Relaxed structures: U3Bi4

The amount of Sn in U3Bi4 was varied, by putting it in place of one Bi atom in cells of 28 and 14 atoms. In each cell the atoms and the lattice relaxed.

U3Bi4 (I-43d), spin-polarized, relaxed in PBEsol:
{"group": "I-43d", "cell": {"a": 9.216}, "sites": [["Bi", "16c", 0.0789, 0.4211, 0.5789], ["U", "12b", 0, 0.25, 0.875]]}

U3Bi4 (I-43d), spin-polarized, relaxed in LDA:
{"group": "I-43d", "cell": {"a": 9.139}, "sites": [["Bi", "16c", 0.0787, 0.4213, 0.5787], ["U", "12b", 0, 0.25, 0.875]]}

U3Bi4 (I-43d), spin-polarized, relaxed in r2SCAN:
{"group": "I-43d", "cell": {"a": 9.524}, "sites": [["Bi", "16c", 0.0785, 0.4215, 0.5785], ["U", "12b", 0, 0.25, 0.875]]}

U3Bi4 (I-43d), spin-polarized, relaxed in HSEsol:
{"group": "I-43d", "cell": {"a": 9.402}, "sites": [["Bi", "16c", 0.0793, 0.4207, 0.5793], ["U", "12b", 0, 0.25, 0.875]]}

U3Bi4 (I-43d), spin-polarized, relaxed in HSE06 (doubtful):
{"group": "I-43d", "cell": {"a": 9.537}, "sites": [["Bi", "16c", 0.0791, 0.4209, 0.5791], ["U", "12b", 0, 0.25, 0.875]]}

Sn substituting for Bi in U3Bi4 (I-43d), 6.25% Sn, spin-polarized, relaxed in PBEsol:
{"group": "R3", "cell": {"a": 13.006, "c": 15.955}, "sites": [["Bi", "3a", 0, 0, 0.1712], ["Bi", "3a", 0, 0, 0.4211], ["Bi", "3a", 0, 0, 0.9216], ["Bi", "9b", 0.0523, 0.6063, 0.7762], ["Bi", "9b", 0.0524, 0.4473, 0.5265], ["Bi", "9b", 0.0524, 0.4473, 0.0264], ["Bi", "9b", 0.0546, 0.6049, 0.2766], ["Sn", "3a", 0, 0, 0.6692], ["U", "9b", 0.166, 0.4584, 0.7085], ["U", "9b", 0.1661, 0.708, 0.9583], ["U", "9b", 0.1674, 0.4586, 0.2085], ["U", "9b", 0.1688, 0.7082, 0.4579]]}

Sn substituting for Bi in U3Bi4 (I-43d), 6.25% Sn, spin-polarized, relaxed in LDA:
{"group": "R3", "cell": {"a": 12.897, "c": 15.812}, "sites": [["Bi", "3a", 0, 0, 0.1714], ["Bi", "3a", 0, 0, 0.4214], ["Bi", "3a", 0, 0, 0.9217], ["Bi", "9b", 0.0519, 0.6057, 0.7762], ["Bi", "9b", 0.0522, 0.4471, 0.5264], ["Bi", "9b", 0.0525, 0.4476, 0.0267], ["Bi", "9b", 0.0535, 0.6044, 0.2761], ["Sn", "3a", 0, 0, 0.6696], ["U", "9b", 0.1662, 0.4584, 0.7085], ["U", "9b", 0.1663, 0.7082, 0.9583], ["U", "9b", 0.1677, 0.4591, 0.2091], ["U", "9b", 0.1689, 0.7077, 0.4573]]}

Sn substituting for Bi in U3Bi4 (I-43d), 12.5% Sn, spin-polarized, relaxed in PBEsol:
{"group": "R3", "cell": {"a": 12.979, "c": 7.974}, "sites": [["Bi", "3a", 0, 0, 0.1566], ["Bi", "9b", 0.0521, 0.6048, 0.9468], ["Bi", "9b", 0.0545, 0.4484, 0.4469], ["Sn", "3a", 0, 0, 0.6614], ["U", "9b", 0.1666, 0.7081, 0.583], ["U", "9b", 0.1683, 0.4604, 0.0839]]}

Sn substituting for Bi in U3Bi4 (I-43d), 12.5% Sn, spin-polarized, relaxed in LDA:
{"group": "R3", "cell": {"a": 12.872, "c": 7.895}, "sites": [["Bi", "3a", 0, 0, 0.1562], ["Bi", "9b", 0.0522, 0.6049, 0.9463], ["Bi", "9b", 0.0531, 0.4479, 0.4479], ["Sn", "3a", 0, 0, 0.6606], ["U", "9b", 0.1671, 0.7081, 0.5816], ["U", "9b", 0.1686, 0.4611, 0.0853]]}
